TiTaSb (I4/mmm)

The starting structure is a calculated one from the Alexandria database (agm001004441).

Our DFT code relaxed the cell in r2SCAN, with our DFT code's soft PAW datasets, plane waves to 500 eV, Gaussian smearing of 0.1 eV. That geometry also served for the hybrid HSE06 (our DFT code). A copy was also relaxed with PBEsol (our DFT code) and the machine-learned potential PET-MAD-S 1.6.

Computing times, on virtual CPUs of a shared AMD EPYC server
Method | k-points | One run
r2SCAN (our DFT code) | 10×10×10 | 51 s on 1 CPU
r2SCAN (VASP) | 10×10×10 | not given
PBEsol (our DFT code) | 10×10×10 | 35 s on 1 CPU
r2SCAN+SOC (our DFT code) | 10×10×10 | 75 s on 2 CPUs
OFR2 (VASP) | 10×10×10 | not given
HSE06 (our DFT code) | 10×10×10 | 55 s on 16 CPUs
HISS (our DFT code) | 10×10×10 | 41 s on 16 CPUs
PET-MAD-S 1.6 | n/a | under 1 s on 1 CPU
PBEsol+DMFT (w2dynamics) | 10×10×10 | not given
One run is the wall time to compute the 6-atom cell from scratch, at fixed geometry with those k-points, plus any analysis of its bands, orbitals and charges, which differs between methods. DMFT's k-points and times are for primitive cells, which can have fewer atoms, and one run covers its bands and all the iterations of its loop.

HSE06 tends to make a metal's bands too wide and its moments too large, so a GGA is often nearer to measurement. The density of states is a broadened average over interpolated bands, and can be 20% or more from the value at the Fermi level itself.

Property | Method and value
Formation energy (eV/atom) | r2SCAN gives −0.392, PBEsol gives −0.365, PET-MAD-S 1.6 gives −0.373
Volume per atom (Å³) | r2SCAN gives 19.44, PBEsol gives 18.97, PET-MAD-S 1.6 gives 19.43
Bulk modulus (GPa) | PBEsol gives 139
Density of states at E_F (states/eV per atom) | r2SCAN gives 0.57, HSE06 gives 0.43, PBEsol gives 0.62
Shear modulus (GPa) | PBEsol gives 37
Highest phonon at Γ (cm⁻¹) | PBEsol gives 249, PET-MAD-S 1.6 gives 238

It has no band gap in r2SCAN, and the states at the Fermi level are mainly Ti d and Ta d. It has none in HSE06 or HISS either. Dynamical mean-field theory (PBEsol+DMFT in w2dynamics; U = 3.7 eV and J = 0.57 eV on Ti d; a static U of 2 eV on Sb p) describes the paramagnet at 600 K. Such results depend on U and J, and some true Mott insulators stay metals. The paramagnet is a Fermi liquid. It has a mass enhancement of 1.2 and no large unscreened d moment.

At 0 K, PBEsol finds no imaginary vibration at the zone centre, though PET-MAD-S 1.6 finds almost no stiffness against one strain.

The crystal is tetragonal, I4/mmm (No. 139), with a = 4.034 Å, c = 14.332 Å. Its sites are Ti 4e (0, 0, 0.1576); Sb 4e (0, 0, 0.3525); Ta 4c (0, 1/2, 0).